Relaxed structures: Ca2HfZr3Ir4

In Ca2HfZr3Ir4, every Zr atom was replaced by Sc, Ti or Nb. Each began in the structure of Ca2HfZr3Ir4, and the atoms and the lattice relaxed within its symmetry.

Ca2HfSc3Ir4 (C222), relaxed in PBEsol (GPAW):
{"group": "C222", "cell": {"a": 6.113, "b": 11.327, "c": 6.116}, "sites": [["Ca", "4k", 0.25, 0.25, 0.7481], ["Hf", "2c", 0, 0.5, 0.5], ["Ir", "8l", 0.2456, 0.3618, 0.2544], ["Sc", "2a", 0, 0, 0], ["Sc", "2b", 0, 0.5, 0], ["Sc", "2d", 0, 0, 0.5]]}

Ca2HfTi3Ir4 (C222), relaxed in PBEsol (GPAW):
{"group": "C222", "cell": {"a": 6.009, "b": 10.856, "c": 6.022}, "sites": [["Ca", "4k", 0.25, 0.25, 0.7525], ["Hf", "2c", 0, 0.5, 0.5], ["Ir", "8l", 0.2441, 0.1315, 0.2432], ["Ti", "2a", 0, 0, 0], ["Ti", "2b", 0, 0.5, 0], ["Ti", "2d", 0, 0, 0.5]]}

Ca2HfNb3Ir4 (C222), relaxed in PBEsol (GPAW):
{"group": "C222", "cell": {"a": 6.273, "b": 10.414, "c": 6.274}, "sites": [["Ca", "4k", 0.25, 0.25, 0.7468], ["Hf", "2a", 0, 0, 0], ["Ir", "8l", 0.2436, 0.373, 0.257], ["Nb", "2b", 0, 0.5, 0], ["Nb", "2c", 0, 0.5, 0.5], ["Nb", "2d", 0, 0, 0.5]]}

Ca2HfTi3Ir4 (C222), held on the lattice of Ca2HfZr3Ir4, relaxed in r2SCAN (VASP):
{"group": "C222", "cell": {"a": 6.354, "b": 11.049, "c": 6.356}, "sites": [["Ca", "4k", 0.25, 0.25, 0.7567], ["Hf", "2c", 0, 0.5, 0.5], ["Ir", "8l", 0.2458, 0.1278, 0.245], ["Ti", "2a", 0, 0, 0], ["Ti", "2b", 0, 0.5, 0], ["Ti", "2d", 0, 0, 0.5]]}

Ca2HfTi3Ir4 (C222), held on the lattice of Ca2HfZr3Ir4, relaxed in PBEsol (GPAW):
{"group": "C222", "cell": {"a": 6.299, "b": 10.975, "c": 6.3}, "sites": [["Ca", "4k", 0.25, 0.25, 0.7568], ["Hf", "2c", 0, 0.5, 0.5], ["Ir", "8l", 0.2451, 0.1282, 0.244], ["Ti", "2a", 0, 0, 0], ["Ti", "2b", 0, 0.5, 0], ["Ti", "2d", 0, 0, 0.5]]}
